Relaxed structures: Sr3In4Ge2

Films of Sr3In4Ge2 with (110) faces were cut to different thicknesses. Each has the bulk's composition, and bare surfaces. Indices refer to the conventional cell of the ordered crystal (C2/m). The in-plane lattice was held at the bulk's, and all atoms relaxed.

The (110) surface of Sr3In4Ge2 (C2/m), 4.3 Å film, relaxed in r2SCAN:
9
Lattice="9.4508 0.0852 0 -1.822 6.2742 0 0 0 16.2907" pbc="T T F"
Sr 5.094 1.166 6.647
Ge 2.172 0.238 6.789
In 0.042 1.776 7.139
In 1.462 4.465 8.02
Sr 7.613 4.576 8.145
In 4.313 4.601 8.271
In 7.555 1.017 9.152
Ge 5.425 2.554 9.501
Sr 2.503 1.626 9.644

The (110) surface of Sr3In4Ge2 (C2/m), 4.3 Å film, relaxed in PBEsol:
9
Lattice="9.3872 0.0001 0 -1.8651 6.1463 0 0 0 16.2907" pbc="T T F"
Ge 2.157 0.238 6.732
Sr 5.074 1.123 6.676
In 0.014 1.75 7.132
In 1.413 4.351 8.001
Sr 7.522 4.404 8.145
In 4.244 4.456 8.29
In 7.508 0.912 9.159
Sr 2.448 1.538 9.615
Ge 5.365 2.423 9.559

The (110) surface of Sr3In4Ge2 (C2/m), 8.6 Å film, relaxed in r2SCAN:
18
Lattice="9.4508 0.0852 0 -1.822 6.2742 0 0 0 20.5784" pbc="T T F"
Sr 5.852 0.936 6.738
In 0.205 2.237 6.806
Ge 2.708 1.08 6.904
In 4.204 3.669 7.617
Sr 7.598 5.022 7.693
In 1.485 4.829 7.941
In 8.124 1.815 9.468
Sr 2.113 1.687 9.968
Ge 5.661 3.075 10.093
Ge 0.098 4.208 10.485
Sr 3.646 5.596 10.611
In 7.086 5.553 11.111
In 4.275 2.454 12.637
Sr 7.612 2.346 12.886
In 1.555 3.614 12.962
Ge 3.051 6.203 13.674
Sr 1.73 0.073 13.841
In 5.554 5.046 13.773

The (110) surface of Sr3In4Ge2 (C2/m), 8.6 Å film, relaxed in PBEsol:
18
Lattice="9.3872 0.0001 0 -1.8651 6.1463 0 0 0 20.5784" pbc="T T F"
Sr 5.836 0.867 6.802
In 0.154 2.157 6.839
Ge 2.679 1.05 6.916
In 4.153 3.553 7.645
Sr 7.507 4.848 7.708
In 1.441 4.691 7.954
In 8.064 1.715 9.487
Sr 2.087 1.603 9.977
Ge 5.579 2.93 10.093
Ge 0.078 4.136 10.485
Sr 3.57 5.463 10.602
In 6.98 5.351 11.091
In 4.216 2.374 12.625
Sr 7.537 2.218 12.87
In 1.504 3.512 12.933
In 5.503 4.909 13.739
Ge 2.978 6.015 13.662
Sr 1.686 0.052 13.777

The (110) surface of Sr3In4Ge2 (C2/m), 12.9 Å film, relaxed in r2SCAN:
27
Lattice="9.4508 0.0852 0 -1.822 6.2742 0 0 0 24.8661" pbc="T T F"
Ge 2.184 0.303 6.599
Sr 5.189 1.062 6.688
In 0.14 1.833 7.138
In 4.372 4.249 7.822
In 1.423 4.556 8.085
Sr 7.614 4.558 8.162
In 7.579 0.918 9.047
Sr 2.347 1.583 9.615
Ge 5.41 2.494 9.773
Ge 0.383 4.845 10.787
Sr 3.527 5.581 11.013
In 9.347 0.135 11.332
In 4.397 2.616 12.376
Sr 7.597 2.792 12.433
In 1.346 2.884 12.49
In 5.847 5.45 13.534
Sr 0.395 6.193 13.853
Ge 5.361 0.654 14.079
Ge 0.333 3.006 15.093
Sr 3.396 3.917 15.251
In 7.615 4.666 15.819
Sr 7.581 1.027 16.704
In 4.32 0.943 16.781
In 1.371 1.25 17.044
In 5.604 3.666 17.728
Sr 0.554 4.437 18.178
Ge 3.559 5.196 18.267

The (110) surface of Sr3In4Ge2 (C2/m), 12.9 Å film, relaxed in PBEsol:
27
Lattice="9.3872 0.0001 0 -1.8651 6.1463 0 0 0 24.8661" pbc="T T F"
Ge 2.209 0.391 6.616
Sr 5.202 1.073 6.742
In 0.123 1.877 7.161
In 4.329 4.187 7.863
In 1.402 4.51 8.104
Sr 7.549 4.46 8.174
In 7.544 0.877 9.083
Sr 2.333 1.576 9.622
Ge 5.387 2.461 9.809
Ge 0.351 4.75 10.782
Sr 3.457 5.454 11.026
In 9.291 0.054 11.335
In 4.341 2.534 12.387
Sr 7.522 2.661 12.433
In 1.316 2.789 12.479
In 5.753 5.269 13.532
Sr 0.334 6.015 13.84
Ge 5.306 0.573 14.084
Ge 0.269 2.862 15.057
Sr 3.324 3.747 15.244
In 7.501 4.446 15.783
Sr 7.495 0.863 16.692
In 4.255 0.813 16.762
In 1.328 1.136 17.003
In 5.534 3.446 17.705
Sr 0.455 4.25 18.124
Ge 3.447 4.931 18.25

The (110) surface of Sr3In4Ge2 (C2/m), 17.2 Å film, relaxed in r2SCAN:
36
Lattice="9.4508 0.0852 0 -1.822 6.2742 0 0 0 29.1538" pbc="T T F"
Ge 2.17 0.239 6.599
Sr 5.161 1.009 6.7
In 0.137 1.77 7.148
In 4.366 4.198 7.84
In 1.412 4.491 8.076
Sr 7.603 4.496 8.156
In 7.563 0.863 9.026
Sr 2.341 1.533 9.618
Ge 5.384 2.423 9.788
Ge 0.373 4.777 10.777
Sr 3.507 5.536 10.993
In 9.33 0.107 11.293
In 4.376 2.601 12.409
Sr 7.585 2.766 12.373
In 1.342 2.815 12.51
In 5.833 5.429 13.465
Sr 0.416 6.095 13.763
Ge 5.347 0.581 14.049
Ge 0.38 3.134 15.105
Sr 3.49 3.895 15.391
In 7.524 4.646 15.689
In 4.385 0.901 16.643
In 1.351 1.115 16.745
Sr 7.593 1.035 16.781
In 5.848 3.694 17.86
Sr 0.399 4.454 18.161
Ge 3.532 5.213 18.376
Ge 0.344 1.292 19.366
Sr 3.387 2.183 19.536
In 7.616 2.939 20.128
Sr 5.753 5.58 20.998
In 2.493 5.499 21.078
In -0.46 5.792 21.314
In 5.591 1.945 22.006
Sr 0.566 2.707 22.454
Ge 3.558 3.477 22.555

The (110) surface of Sr3In4Ge2 (C2/m), 17.2 Å film, relaxed in PBEsol:
36
Lattice="9.3872 0.0001 0 -1.8651 6.1463 0 0 0 29.1538" pbc="T T F"
Ge 2.206 0.358 6.634
Sr 5.187 1.05 6.771
In 0.126 1.845 7.176
In 4.335 4.169 7.903
In 1.404 4.475 8.11
Sr 7.552 4.428 8.189
In 7.543 0.855 9.082
Sr 2.342 1.559 9.637
Ge 5.376 2.421 9.835
Ge 0.359 4.719 10.79
Sr 3.449 5.446 11.025
In 9.293 0.062 11.315
In 4.337 2.553 12.433
Sr 7.528 2.666 12.395
In 1.329 2.757 12.512
In 5.755 5.277 13.477
Sr 0.367 5.963 13.767
Ge 5.305 0.528 14.058
Ge 0.352 3.052 15.095
Sr 3.424 3.764 15.387
In 7.424 4.449 15.677
In 4.328 0.824 16.642
In 1.32 1.027 16.721
Sr 7.516 0.914 16.759
In 5.751 3.518 17.839
Sr 0.343 4.28 18.128
Ge 3.432 5.007 18.363
Ge 0.281 1.159 19.319
Sr 3.315 2.021 19.517
In 7.501 2.725 20.072
In 2.388 5.252 21.044
Sr 5.627 5.299 20.965
In -0.543 5.558 21.251
In 5.531 1.735 21.978
Sr 0.469 2.53 22.383
Ge 3.451 3.222 22.52
